Relaxed structures: K2Na3Ag3Se4

Biaxial strain was applied to K2Na3Ag3Se4 in the (001) plane. Positive strain is tensile. Indices refer to the conventional cell of the ordered crystal (Cm). The atoms and the rest of the lattice relaxed, so that the only stress is the imposed one.

K2Na3Ag3Se4 (Cm), -2% biaxial strain in the (001) plane, relaxed in PBE (VASP):
{"group": "Cm", "cell": {"a": 17.279, "b": 4.546, "c": 9.902, "beta": 119.36}, "sites": [["Ag", "2a", 0.071, 0, 0.7715], ["Ag", "2a", 0.3595, 0, 0.0206], ["Ag", "2a", 0.4123, 0.5, 0.2513], ["K", "2a", 0.1103, 0, 0.1728], ["K", "2a", 0.345, 0.5, 0.6901], ["Na", "2a", 0.1074, 0.5, 0.5933], ["Na", "2a", 0.2103, 0.5, 0.97], ["Na", "2a", 0.3812, 0, 0.4275], ["Se", "2a", 0.0026, 0.5, 0.2689], ["Se", "2a", 0.0028, 0.5, 0.7769], ["Se", "2a", 0.2241, 0, 0.7602], ["Se", "2a", 0.2733, 0.5, 0.2969]]}

K2Na3Ag3Se4 (Cm), -1% biaxial strain in the (001) plane, relaxed in PBE (VASP):
{"group": "Cm", "cell": {"a": 17.455, "b": 4.593, "c": 9.848, "beta": 119.56}, "sites": [["Ag", "2a", 0.0703, 0, 0.7702], ["Ag", "2a", 0.3569, 0, 0.0188], ["Ag", "2a", 0.4122, 0.5, 0.2502], ["K", "2a", 0.1128, 0, 0.1791], ["K", "2a", 0.3472, 0.5, 0.6951], ["Na", "2a", 0.107, 0.5, 0.5922], ["Na", "2a", 0.2095, 0.5, 0.9692], ["Na", "2a", 0.3816, 0, 0.4268], ["Se", "2a", 0.0005, 0.5, 0.2658], ["Se", "2a", 0.0046, 0.5, 0.7771], ["Se", "2a", 0.2222, 0, 0.7569], ["Se", "2a", 0.2752, 0.5, 0.2987]]}

K2Na3Ag3Se4 (Cm), +1% biaxial strain in the (001) plane, relaxed in PBE (VASP):
{"group": "Cm", "cell": {"a": 17.808, "b": 4.685, "c": 9.756, "beta": 120.11}, "sites": [["Ag", "2a", 0.069, 0, 0.7686], ["Ag", "2a", 0.3523, 0, 0.0152], ["Ag", "2a", 0.4122, 0.5, 0.248], ["K", "2a", 0.1173, 0, 0.1903], ["K", "2a", 0.3505, 0.5, 0.7026], ["Na", "2a", 0.106, 0.5, 0.5909], ["Na", "2a", 0.2081, 0.5, 0.9681], ["Na", "2a", 0.3826, 0, 0.4251], ["Se", "2a", 0.008, 0.5, 0.7779], ["Se", "2a", 0.2181, 0, 0.7506], ["Se", "2a", 0.279, 0.5, 0.3026], ["Se", "2a", 0.4969, 0, 0.2599]]}

K2Na3Ag3Se4 (Cm), +2% biaxial strain in the (001) plane, relaxed in PBE (VASP):
{"group": "Cm", "cell": {"a": 17.984, "b": 4.732, "c": 9.706, "beta": 120.4}, "sites": [["Ag", "2a", 0.0684, 0, 0.7681], ["Ag", "2a", 0.35, 0, 0.013], ["Ag", "2a", 0.4121, 0.5, 0.247], ["K", "2a", 0.1195, 0, 0.1957], ["K", "2a", 0.3523, 0.5, 0.7063], ["Na", "2a", 0.1053, 0.5, 0.5901], ["Na", "2a", 0.2076, 0.5, 0.9679], ["Na", "2a", 0.3831, 0, 0.4244], ["Se", "2a", 0.0097, 0.5, 0.7788], ["Se", "2a", 0.2159, 0, 0.7472], ["Se", "2a", 0.281, 0.5, 0.3049], ["Se", "2a", 0.495, 0, 0.2568]]}

K2Na3Ag3Se4 (Cm), +2% biaxial strain in the (001) plane, other dimensions held, relaxed in PBE (VASP):
{"group": "Cm", "cell": {"a": 17.984, "b": 4.732, "c": 9.849, "beta": 120.32}, "sites": [["Ag", "2a", 0.0691, 0, 0.7689], ["Ag", "2a", 0.3517, 0, 0.0162], ["Ag", "2a", 0.4116, 0.5, 0.2471], ["K", "2a", 0.1184, 0, 0.1938], ["K", "2a", 0.3515, 0.5, 0.7026], ["Na", "2a", 0.1059, 0.5, 0.5916], ["Na", "2a", 0.2077, 0.5, 0.9683], ["Na", "2a", 0.3822, 0, 0.4222], ["Se", "2a", 0.0086, 0.5, 0.774], ["Se", "2a", 0.2181, 0, 0.7531], ["Se", "2a", 0.2797, 0.5, 0.302], ["Se", "2a", 0.4954, 0, 0.2601]]}
